Magnetic moments of MgAu2CrF7 (Imma)

The starting structure is that of Na2MgAlF7 (Ima2), with Al replaced by Cr, and Na replaced by Au.

VASP relaxed the atoms and the lattice in PBE+U, with PBE PAW potentials (F, Mg, Cr_pv, Au), a 520 eV cutoff, Gaussian smearing of 0.05 eV, U = 3.7 eV on Cr d and 4×4×4 k-points along the computed cell's own vectors. r2SCAN was run once at that geometry, with no U, from the same starting spins. Its potential for Cr has the 3p shell in the core. The spins are collinear and spin–orbit coupling is left out, so no moment has an orbital part. An atom's moment is the part within a sphere round it, so the atoms' moments needn't add up to the cell's. In a test, such moments on V to Ni lay typically 0.2 to 0.4 μB from measured ordered moments. In a test, a search of spin orders like the one below ended with antiparallel spins for three in four known antiferromagnets, and with parallel ones for seven in eight ferromagnets.

Computing times, on virtual CPUs of a shared server
Method | k-points | Work | Runs | Total CPU time
PBE+U (VASP) | 4×4×4 | 1 cell of 22 atoms, relaxed | 3 | 13 h
r2SCAN (VASP) | 4×4×4 | 1 cell of 22 atoms, fixed geometry | 1 | 3.9 h
A total includes any relaxation, mostly from another method's geometry, and further runs for band edges, spin states, other properties or references, whose cells and meshes can differ.

A machine-learned potential finds that the relaxed structure, once disturbed, distorts and gains about 50 meV per atom or more. The atoms moved far, or the cell changed much in shape, as it relaxed. So its bonds may not be those of the starting structure. The PBE+U formation energy is against the pure elements, each relaxed by the same method but with no U on Cr. It includes the fitted corrections of Wang et al. (2021) that the Materials Project uses: −0.462 eV for each F and −1.999 eV for each Cr. In a test on known compounds, such values lay typically 0.05 eV per atom from measured enthalpies, and over 0.18 in one case of ten. It doesn't show whether the crystal is stable against other compounds.

Property | Method and value
Net spin moment of the 22-atom cell | PBE+U gives 6.00 μB, r2SCAN gives 6.00 μB
Formation energy | PBE+U gives −2.332 eV/atom
Volume | PBE+U gives 14.55 Å³ per atom

In PBE+U the state given has parallel spins, and a gap at the computed k-points. Its spins started with sizes of 4 μB on Cr. The crystal was first relaxed from a start with parallel spins, and one other pattern of signs was then tried at that geometry. The first state is the one given. The other had antiparallel spins that cancel, and lay within 1 meV per atom of Cr of it, above or below. So small a difference leaves the true order open. The relaxation kept the symmetry of the atoms and their starting spins. Any distortions of under 0.02 Å were then averaged out. The crystal started in the space group Ima2 and ended in Imma.

The crystal is orthorhombic, Imma (No. 74), with a = 7.379 Å, b = 10.215 Å, c = 8.492 Å. These and the sites are of the conventional cell, and the computed one has 22 atoms.

Element | Site | Position | Spin moment in PBE+U (μB) | Spin moment in r2SCAN (μB)
F | 16j | 0.3089, 0.1090, 0.0926 | 0.00 | 0.00
F | 4e | 0, 1/4, 0.1598 | 0.00 | 0.00
F | 8h | 0, 0.1079, 0.6871 | 0.01 | 0.02
Mg | 4c | 1/4, 1/4, 1/4 | 0.00 | 0.00
Cr | 4b | 0, 0, 1/2 | 2.91 | 2.86
Au | 4e | 0, 3/4, 0.1110 | 0.01 | 0.02
Au | 4a | 0, 0, 0 | −0.01 | 0.00